Computed properties of Ti2V2Si3Pd (Pmmm)

Ti2V2Si3Pd was built from Ti2V2Si3Ge (Pm; itself made from TiSi by substitution) by replacing Ge by Pd.

VASP relaxed the cell in r2SCAN, with PBE PAW potentials (Si, Ti_sv, V_sv, Pd), a 500 eV cutoff, Gaussian smearing of 0.1 eV. A copy was also relaxed with PBEsol (GPAW) and the machine-learned potential PET-OMat-S.

Computing times, on virtual CPUs of a shared server
Method | k-points | One run
r2SCAN (VASP) | 8×11×5 | not given
r2SCAN (GPAW) | 8×11×5 | 5.1 min on 8 CPUs
PBEsol (GPAW) | 8×11×5 | 2.9 min on 6 CPUs
r2SCAN+rVV10 (VASP) | 8×11×5 | not given
PET-OMat-S | n/a | under 1 s on 1 CPU
One run is the wall time to compute the 8-atom cell from scratch, at fixed geometry with those k-points, plus any analysis of its bands, orbitals and charges, which differs between methods.

The density of states is a broadened average over interpolated bands, and can be 20% or more from the value at the Fermi level itself.

Property | Method and value
Formation energy (eV/atom) | r2SCAN gives −0.483, PBEsol gives −0.532, PET-OMat-S gives −0.482
Volume per atom (Å³) | r2SCAN gives 13.71, PBEsol gives 13.52, PET-OMat-S gives 13.90
Bulk modulus (GPa) | PET-OMat-S gives 156
Density of states at E_F (states/eV per atom) | r2SCAN gives 0.66, PBEsol gives 0.80

It has no band gap in r2SCAN, and the states at the Fermi level are mainly V d and Ti d.

At 0 K, PET-OMat-S finds no imaginary vibration in a supercell of 32 atoms.

The crystal is orthorhombic (Pmmm). Its primitive cell in JSON:
{"lattice_angstrom": [[4.0584, 0.0, -0.0007], [0.0, 3.4878, 0.0], [0.0013, 0.0, 7.7512]], "species": ["Si", "Si", "Si", "Ti", "Ti", "V", "V", "Pd"], "fractional": [[0.4492, 0.0, 0.25], [0.4492, 0.0, 0.75], [0.9492, 0.5, 0.25], [0.9492, 0.0, 0.4884], [0.9492, 0.0, 0.0116], [0.4492, 0.5, 0.4793], [0.4492, 0.5, 0.0207], [0.9492, 0.5, 0.75]]}